Relaxed structures: Co3ZnSi5

One point defect at a time was put into Co3ZnSi5: Si-on-Zn antisite; Co-on-Zn antisite. The perfect cell has 36 atoms. Its lattice was held, and the atoms relaxed.

A neutral Si-on-Zn antisite in Co3ZnSi5 (P3m1), 36-atom cell, relaxed in PBE (VASP):
{"group": "P3m1", "cell": {"a": 7.575, "c": 9.584}, "sites": [["Co", "1a", 0, 0, 0.3346], ["Co", "1b", "1/3", "2/3", 0.9823], ["Co", "1c", "2/3", "1/3", 0.6718], ["Co", "3d", 0.1661, 0.3322, 0.6637], ["Co", "3d", 0.3196, 0.1598, 0.9916], ["Co", "3d", 0.5007, 0.0015, 0.3448], ["Si", "1a", 0, 0, 0.0938], ["Si", "1a", 0, 0, 0.5787], ["Si", "1b", "1/3", "2/3", 0.2512], ["Si", "1b", "1/3", "2/3", 0.7439], ["Si", "1c", "2/3", "1/3", 0.4257], ["Si", "1c", "2/3", "1/3", 0.9135], ["Si", "3d", 0.166, 0.3321, 0.4194], ["Si", "3d", 0.167, 0.3341, 0.9061], ["Si", "3d", 0.3321, 0.1661, 0.7498], ["Si", "3d", 0.3334, 0.1667, 0.2494], ["Si", "3d", 0.5009, 0.0019, 0.5834], ["Zn", "3d", 0.0003, 0.5001, 0.0932]]}

A neutral Co-on-Zn antisite in Co3ZnSi5 (P3m1), 36-atom cell, spin-polarized, relaxed in PBE (VASP):
{"group": "P3m1", "cell": {"a": 7.575, "c": 9.584}, "sites": [["Co", "1a", 0, 0, 0.0861], ["Co", "1a", 0, 0, 0.3314], ["Co", "1b", "1/3", "2/3", 0.9871], ["Co", "1c", "2/3", "1/3", 0.6677], ["Co", "3d", 0.1658, 0.3316, 0.6655], ["Co", "3d", 0.3181, 0.1591, 0.993], ["Co", "3d", 0.5002, 0.0004, 0.3431], ["Si", "1a", 0, 0, 0.5766], ["Si", "1b", "1/3", "2/3", 0.2508], ["Si", "1b", "1/3", "2/3", 0.7464], ["Si", "1c", "2/3", "1/3", 0.4219], ["Si", "1c", "2/3", "1/3", 0.9158], ["Si", "3d", 0.1659, 0.3319, 0.4212], ["Si", "3d", 0.1665, 0.333, 0.9077], ["Si", "3d", 0.3311, 0.1656, 0.25], ["Si", "3d", 0.3359, 0.168, 0.751], ["Si", "3d", 0.5001, 0.0002, 0.5829], ["Zn", "3d", 0.5013, 0.0026, 0.0909]]}
